Crystal record: AgCu3Ni2Sn2 (R3m)

The starting structure is that of Cu3Sn (Fm-3m), with 1/6 of the Cu replaced by Ag and 1/3 of the Cu replaced by Ni in one ordered arrangement.

How was it computed?
Structure relaxed by PBEsol in the program VASP. Relaxed separately: the machine-learned potential MACE-MPA-0.

Computing times, on virtual CPUs of a shared server
Method | k-points | One run
PBEsol (VASP) | 10×10×10 | 2.2 min on 4 CPUs
MACE-MPA-0 | n/a | under 1 s on 1 CPU
One run is the wall time to compute the 8-atom cell from scratch, at fixed geometry with those k-points, plus any analysis of its bands, orbitals and charges, which differs between methods.

A machine-learned potential finds that this structure, once disturbed, distorts and gains at least 64 meV per atom. The density of states is a broadened average over interpolated bands, and can be 20% or more from the value at the Fermi level itself. The properties listed below are for a state with no moment on Ni.

Where are the atoms?
The crystal is trigonal (R3m). Its primitive cell in extended XYZ format, in Å:
8
Lattice="4.2948 0 0 -2.1474 -3.7194 0 0 2.4796 -7.068" pbc="T T T"
Ni 0 0 -5.157
Ni 0 -2.48 -0.853
Cu 2.147 -1.24 -4.488
Cu 2.147 -1.24 -1.835
Cu 0 0 -2.676
Ag 2.147 1.24 -6.155
Sn 0 0 -0.129
Sn 0 -2.48 -3.444

What does the calculation predict?
Property | PBEsol | MACE-MPA-0
Formation energy (eV/atom) | 0.016 | 0.051
Volume per atom (Å³) | 14.11 | 14.80
Density of states at E_F (states/eV per atom) | 0.40 | n/a

It has no band gap in PBEsol.

What is known of its stability?
At 0 K, MACE-MPA-0 finds almost no stiffness against one strain.